Relaxed structures from a DFT study of Sb on Si's site in SiC (F-43m)

They can include metastable forms, forms that only their symmetry keeps from distorting, and reference structures, such as a clean host or a free molecule. Many lattices were held, and may come from another functional.

A supercell with the defect (32 C, 1 Sb and 31 Si atoms, charge +1), relaxed in r2SCAN:
64
Lattice="0 8.7081 0 -8.7081 0 0 0 0 8.7081" pbc="T T T"
Si -4.354 0 0
Sb 0 0 0
Si -2.216 2.216 0.003
Si -4.354 4.354 0
Si 0 4.354 0
Si -6.492 6.492 0.003
C -3.265 1.089 1.089
C -5.429 3.28 1.094
C -1.089 3.265 1.089
C -7.62 5.443 1.089
C -3.28 5.429 1.094
C -5.443 7.62 1.089
C -7.52 1.189 1.189
C -1.189 7.52 1.189
Si -2.216 0.004 2.216
Si -4.352 2.183 2.183
Si -0.004 2.216 2.216
Si -6.526 4.357 2.183
Si -2.183 4.352 2.183
Si -8.705 6.492 2.216
Si -4.357 6.526 2.183
Si -6.492 8.705 2.216
C -5.429 1.094 3.279
C -1.089 1.089 3.265
C -7.615 3.28 3.279
C -3.267 3.267 3.267
C -5.442 5.442 3.267
C -1.094 5.429 3.279
C -7.62 7.62 3.265
C -3.28 7.615 3.279
Si -4.354 0 4.354
Si 0 0 4.354
Si -6.526 2.183 4.357
Si -2.183 2.183 4.351
Si -4.354 4.354 4.354
Si 0 4.354 4.354
Si -6.526 6.526 4.351
Si -2.183 6.526 4.357
C -7.62 1.089 5.443
C -3.28 1.094 5.429
C -5.442 3.267 5.442
C -1.094 3.28 5.429
C -7.615 5.429 5.429
C -3.267 5.442 5.442
C -5.429 7.615 5.429
C -1.089 7.62 5.443
Si -6.492 0.004 6.492
Si -8.705 2.216 6.492
Si -4.357 2.183 6.526
Si -6.526 4.352 6.526
Si -2.183 4.357 6.526
Si -4.351 6.526 6.526
Si -0.004 6.492 6.492
Si -2.216 8.705 6.492
C -1.189 1.189 7.52
C -7.52 7.52 7.52
C -5.443 1.089 7.619
C -7.62 3.265 7.619
C -3.28 3.28 7.614
C -5.429 5.429 7.614
C -1.089 5.443 7.619
C -3.265 7.62 7.619
Si -6.492 2.216 8.705
Si -2.216 6.492 8.705

A supercell with the defect (108 C, 1 Sb and 107 Si atoms, charge +1), relaxed in r2SCAN:
216
Lattice="0 13.0622 0 -13.0622 0 0 0 0 13.0622" pbc="T T T"
Si -8.701 0 0
Si -4.361 0 0
Sb -0.001 0 0
Si -6.531 2.18 0
Si -2.221 2.222 0.003
Si -8.695 4.367 0
Si -4.367 4.367 0
Si 0 4.362 0
Si -10.883 6.531 0
Si -6.531 6.531 0
Si -2.179 6.531 0
Si -8.695 8.696 0
Si -4.367 8.695 0
Si 0 8.701 0
Si -10.841 10.841 0.003
Si -6.531 10.883 0
C -7.619 1.089 1.09
C -3.266 1.089 1.089
C -9.776 3.286 1.095
C -5.444 3.268 1.089
C -1.089 3.266 1.089
C -11.973 5.443 1.09
C -7.615 5.447 1.091
C -3.268 5.444 1.089
C -9.795 7.618 1.089
C -5.448 7.614 1.091
C -1.09 7.619 1.09
C -11.973 9.796 1.089
C -7.618 9.794 1.089
C -3.287 9.776 1.096
C -9.796 11.973 1.089
C -5.443 11.973 1.09
C -11.871 1.191 1.191
C -1.192 11.87 1.192
Si -6.531 0 2.179
Si -2.222 0.003 2.222
Si -8.696 2.183 2.183
Si -4.361 2.182 2.182
Si -0.003 2.222 2.221
Si -10.879 4.366 2.183
Si -6.53 4.358 2.18
Si -2.182 4.361 2.182
Si -8.705 6.532 2.18
Si -4.357 6.53 2.18
Si 0 6.531 2.179
Si -10.88 8.702 2.182
Si -6.532 8.705 2.18
Si -2.183 8.696 2.183
Si -13.059 10.84 2.222
Si -8.701 10.88 2.182
Si -4.366 10.879 2.183
Si -10.841 13.059 2.221
C -9.776 1.095 3.286
C -5.444 1.089 3.268
C -1.089 1.089 3.266
C -11.967 3.286 3.286
C -7.616 3.269 3.269
C -3.267 3.267 3.267
C -9.793 5.446 3.269
C -5.443 5.443 3.267
C -1.089 5.444 3.268
C -11.973 7.618 3.268
C -7.619 7.619 3.267
C -3.27 7.616 3.27
C -9.795 9.795 3.267
C -5.447 9.793 3.27
C -1.095 9.776 3.287
C -11.973 11.973 3.266
C -7.618 11.973 3.268
C -3.287 11.967 3.287
Si -8.695 0 4.367
Si -4.367 0 4.367
Si 0 0 4.361
Si -10.879 2.183 4.366
Si -6.53 2.18 4.357
Si -2.182 2.182 4.361
Si -8.705 4.357 4.357
Si -4.356 4.357 4.356
Si 0 4.367 4.367
Si -10.882 6.532 4.357
Si -6.531 6.531 4.356
Si -2.18 6.53 4.357
Si -8.706 8.706 4.356
Si -4.357 8.705 4.357
Si 0 8.695 4.367
Si -10.88 10.88 4.361
Si -6.532 10.882 4.357
Si -2.183 10.879 4.366
C -11.973 1.089 5.443
C -7.615 1.09 5.448
C -3.268 1.089 5.444
C -9.793 3.269 5.446
C -5.443 3.267 5.443
C -1.089 3.268 5.444
C -11.972 5.447 5.448
C -7.619 5.443 5.444
C -3.267 5.443 5.443
C -9.795 7.619 5.443
C -5.444 7.618 5.444
C -1.091 7.614 5.448
C -11.973 9.794 5.444
C -7.619 9.795 5.443
C -3.27 9.793 5.447
C -9.795 11.973 5.444
C -5.448 11.972 5.448
C -1.09 11.973 5.443
Si -10.883 0 6.531
Si -6.531 0 6.531
Si -2.179 0 6.531
Si -8.705 2.18 6.532
Si -4.357 2.18 6.53
Si 0 2.18 6.531
Si -10.882 4.358 6.532
Si -6.531 4.356 6.531
Si -2.18 4.358 6.53
Si -8.706 6.531 6.531
Si -4.356 6.531 6.531
Si 0 6.531 6.531
Si -10.882 8.705 6.53
Si -6.531 8.706 6.531
Si -2.18 8.705 6.532
Si -8.705 10.882 6.53
Si -4.357 10.882 6.532
Si 0 10.883 6.531
C -9.794 1.089 7.618
C -5.448 1.09 7.615
C -1.09 1.089 7.619
C -11.973 3.268 7.618
C -7.619 3.267 7.619
C -3.269 3.269 7.616
C -9.795 5.443 7.619
C -5.444 5.443 7.619
C -1.091 5.447 7.615
C -11.972 7.615 7.615
C -7.619 7.619 7.619
C -3.267 7.619 7.619
C -9.793 9.793 7.616
C -5.443 9.795 7.619
C -1.089 9.794 7.618
C -11.973 11.973 7.619
C -7.615 11.972 7.615
C -3.268 11.973 7.618
Si -8.695 0 8.695
Si -4.367 0 8.695
Si 0 0 8.701
Si -10.88 2.183 8.701
Si -6.532 2.18 8.705
Si -2.183 2.183 8.696
Si -8.705 4.357 8.705
Si -4.357 4.357 8.705
Si 0 4.367 8.695
Si -10.882 6.531 8.705
Si -6.531 6.531 8.706
Si -2.18 6.532 8.705
Si -8.705 8.705 8.705
Si -4.356 8.706 8.706
Si 0 8.696 8.695
Si -10.879 10.879 8.696
Si -6.53 10.882 8.705
Si -2.182 10.88 8.701
C -11.973 1.089 9.796
C -7.618 1.089 9.794
C -3.286 1.095 9.776
C -9.795 3.267 9.795
C -5.446 3.269 9.793
C -1.095 3.286 9.776
C -11.973 5.444 9.794
C -7.619 5.443 9.795
C -3.269 5.446 9.793
C -9.793 7.616 9.793
C -5.443 7.619 9.795
C -1.089 7.618 9.795
C -11.967 9.776 9.776
C -7.616 9.793 9.793
C -3.267 9.795 9.795
C -9.776 11.967 9.776
C -5.444 11.973 9.795
C -1.089 11.973 9.796
Si -10.84 0.004 10.84
Si -13.058 2.222 10.84
Si -0.003 10.841 10.841
Si -2.221 13.059 10.84
Si -6.531 0 10.883
Si -8.701 2.183 10.88
Si -4.366 2.183 10.879
Si -10.88 4.361 10.88
Si -6.532 4.358 10.882
Si -2.183 4.366 10.879
Si -8.705 6.531 10.882
Si -4.357 6.532 10.882
Si 0 6.531 10.883
Si -10.879 8.697 10.879
Si -6.53 8.705 10.882
Si -2.182 8.702 10.88
Si -8.696 10.879 10.879
Si -4.361 10.88 10.88
C -1.191 1.191 11.871
C -11.871 11.872 11.871
C -9.796 1.089 11.973
C -5.443 1.089 11.973
C -11.973 3.267 11.973
C -7.618 3.268 11.973
C -3.286 3.286 11.967
C -9.794 5.444 11.973
C -5.448 5.447 11.972
C -1.09 5.443 11.973
C -11.973 7.619 11.973
C -7.615 7.615 11.972
C -3.268 7.618 11.973
C -9.776 9.776 11.967
C -5.444 9.794 11.973
C -1.089 9.796 11.973
C -7.619 11.973 11.973
C -3.266 11.973 11.973
Si -10.84 2.222 13.058
Si -2.222 10.84 13.059

A supercell with the defect (32 C, 1 Sb and 31 Si atoms, charge +1), relaxed in HSE06 with r2SCAN's correction to the forces for the k-mesh:
64
Lattice="0 8.6873 0 -8.6873 0 0 0 0 8.6873" pbc="T T T"
Si -2.21 2.211 0.003
Si -4.343 4.345 -0.001
Si -6.476 6.478 0.003
C -3.258 1.085 1.087
C -5.417 3.27 1.092
C -1.087 3.256 1.087
C -7.602 5.429 1.087
C -3.272 5.415 1.092
C -5.431 7.6 1.087
C -7.506 1.181 1.183
C -1.182 7.505 1.182
Si -2.209 0.005 2.209
Si -4.34 2.178 2.176
Si -0.003 2.211 2.21
Si -6.509 4.347 2.176
Si -2.176 4.342 2.176
Si -8.683 6.478 2.209
Si -4.345 6.511 2.176
Si -6.476 8.685 2.21
C -5.417 1.09 3.272
C -1.087 1.085 3.258
C -7.597 3.27 3.272
C -3.26 3.258 3.26
C -5.429 5.428 3.26
C -1.092 5.415 3.272
C -7.602 7.6 3.258
C -3.272 7.595 3.272
Si -8.686 0.001 4.343
Si -4.343 0.001 4.343
Si -6.509 2.178 4.346
Si -2.176 2.178 4.34
Si -4.343 4.345 4.343
Si 0.001 4.345 4.343
Si -6.509 6.511 4.34
Si -2.176 6.511 4.345
C -7.602 1.085 5.431
C -3.272 1.09 5.417
C -5.43 3.258 5.43
C -1.092 3.27 5.417
C -7.597 5.415 5.417
C -3.26 5.428 5.429
C -5.417 7.595 5.417
C -1.087 7.6 5.431
Si -6.476 0.004 6.476
Si -8.683 2.211 6.476
Si -4.346 2.178 6.509
Si -6.509 4.342 6.509
Si -2.176 4.347 6.509
Si -4.34 6.511 6.509
Si -0.003 6.478 6.476
Si -2.21 8.685 6.476
C -1.183 1.181 7.506
C -7.506 7.504 7.506
C -5.431 1.085 7.602
C -7.602 3.256 7.602
C -3.272 3.27 7.597
C -5.417 5.415 7.597
C -1.087 5.429 7.602
C -3.258 7.6 7.602
Sb -8.686 0.001 8.686
Si -4.343 0.001 8.686
Si -6.476 2.211 8.683
Si -8.686 4.345 8.686
Si -2.209 6.478 8.683

A supercell with the defect (32 C, 1 Sb and 31 Si atoms, charge +1), relaxed in PBEsol with r2SCAN's correction to the forces for the k-mesh:
64
Lattice="0 8.7165 0 -8.7165 0 0 0 0 8.7165" pbc="T T T"
Sb 0.001 0 0
Si -2.218 2.22 0.003
Si -6.497 6.499 0.003
C -3.269 1.089 1.091
C -5.435 3.282 1.096
C -1.091 3.267 1.091
C -7.628 5.448 1.091
C -3.284 5.433 1.096
C -5.449 7.626 1.091
C -7.526 1.191 1.192
C -1.193 7.524 1.193
Si -2.218 0.005 2.218
Si -4.355 2.186 2.184
Si -0.003 2.22 2.218
Si -6.531 4.362 2.184
Si -2.184 4.356 2.184
Si -8.711 6.499 2.218
Si -4.36 6.533 2.184
Si -6.497 8.713 2.218
C -5.435 1.094 3.284
C -1.091 1.089 3.269
C -7.622 3.282 3.284
C -3.271 3.269 3.271
C -5.448 5.446 3.271
C -1.096 5.433 3.284
C -7.628 7.626 3.269
C -3.284 7.62 3.284
Si -8.716 0.001 4.357
Si -4.357 0.001 4.357
Si -6.531 2.186 4.36
Si -2.184 2.186 4.355
Si -8.716 4.359 4.357
Si -4.357 4.359 4.357
Si -6.531 6.533 4.355
Si -2.184 6.533 4.36
C -7.628 1.089 5.449
C -3.284 1.094 5.435
C -5.448 3.269 5.448
C -1.096 3.282 5.435
C -7.622 5.433 5.435
C -3.271 5.446 5.448
C -5.435 7.62 5.435
C -1.091 7.626 5.449
Si -6.497 0.006 6.497
Si -8.711 2.22 6.497
Si -4.36 2.186 6.531
Si -6.531 4.357 6.531
Si -2.184 4.362 6.531
Si -4.355 6.533 6.531
Si -0.003 6.499 6.497
Si -2.218 8.713 6.497
C -1.192 1.191 7.526
C -7.526 7.525 7.526
C -5.449 1.089 7.628
C -7.628 3.267 7.628
C -3.284 3.282 7.622
C -5.435 5.433 7.622
C -1.091 5.448 7.628
C -3.269 7.626 7.628
Si -4.357 0.001 8.716
Si -6.497 2.22 8.711
Si -8.716 4.359 8.716
Si -4.357 4.359 8.716
Si -2.218 6.499 8.711
